Relaxed structures: Cs2SnI6

In Cs2SnI6, every I atom was replaced by Cl or Br. Each began in the structure of Cs2SnI6, and the atoms and the lattice relaxed within its symmetry.

Cs2SnCl6 (Fm-3m), relaxed in PBE (GPAW):
{"group": "Fm-3m", "cell": {"a": 10.712}, "sites": [["Cl", "24e", 0, 0, 0.231], ["Cs", "8c", 0.25, 0.25, 0.25], ["Sn", "4a", 0, 0, 0]]}

Cs2SnBr6 (Fm-3m), held on the lattice of Cs2SnI6, relaxed in PBE (GPAW):
{"group": "Fm-3m", "cell": {"a": 12.043}, "sites": [["Br", "24e", 0, 0, 0.2214], ["Cs", "8c", 0.25, 0.25, 0.25], ["Sn", "4a", 0, 0, 0]]}
